Relaxed structures: NbAs2

The amount of Ti in NbAs2 was varied, by putting it in place of one Nb atom in cells of 27 and 15 atoms. In each cell the atoms and the lattice relaxed.

Ti substituting for Nb in NbAs2 (I4/mmm), 11.1% Ti, relaxed in PBE:
{"group": "I4/mmm", "cell": {"a": 10.316, "c": 8.564}, "sites": [["As", "4e", 0, 0, 0.3371], ["As", "16m", 0.1662, 0.1662, 0.1603], ["As", "16n", 0, 0.3331, 0.3382], ["Nb", "8h", 0.1668, 0.1668, 0.5], ["Nb", "8i", 0, 0.335, 0], ["Ti", "2a", 0, 0, 0]]}

Ti substituting for Nb in NbAs2 (I4/mmm), 20% Ti, relaxed in PBE:
{"group": "I4/m", "cell": {"a": 7.679, "c": 8.577}, "sites": [["As", "4e", 0, 0, 0.3386], ["As", "16i", 0.0993, 0.701, 0.1597], ["Nb", "8h", 0.0986, 0.7004, 0.5], ["Ti", "2a", 0, 0, 0]]}
